Relaxed structures: LaZn2

Shear strain was applied to LaZn2 between [1-100] and [0001]. The strain is the decrease of the right angle between them, in hundredths of a radian. Only the atoms relaxed in the strained cells.

LaZn2 (P6/mmm), unstable to distortion according to a learned potential, relaxed in PBEsol:
{"group": "P6/mmm", "cell": {"a": 4.605, "c": 3.506}, "sites": [["La", "1b", 0, 0, 0.5], ["Zn", "2c", "1/3", "2/3", 0]]}

LaZn2 (P6/mmm), +0.75% shear strain between [1-100] and [0001], relaxed in PBEsol:
{"group": "C2/m", "cell": {"a": 7.977, "b": 4.605, "c": 3.506, "beta": 90.43}, "sites": [["La", "2c", 0, 0, 0.5], ["Zn", "4i", 0.1667, 0.5, 0]]}

LaZn2 (P6/mmm), +1.5% shear strain between [1-100] and [0001], relaxed in PBEsol:
{"group": "C2/m", "cell": {"a": 7.977, "b": 4.605, "c": 3.506, "beta": 90.86}, "sites": [["La", "2c", 0, 0, 0.5], ["Zn", "4i", 0.1666, 0.5, 0]]}

LaZn2 (P6/mmm), +2.25% shear strain between [1-100] and [0001], relaxed in PBEsol:
{"group": "C2/m", "cell": {"a": 7.977, "b": 4.605, "c": 3.507, "beta": 91.29}, "sites": [["La", "2c", 0, 0, 0.5], ["Zn", "4i", 0.1666, 0.5, 0]]}
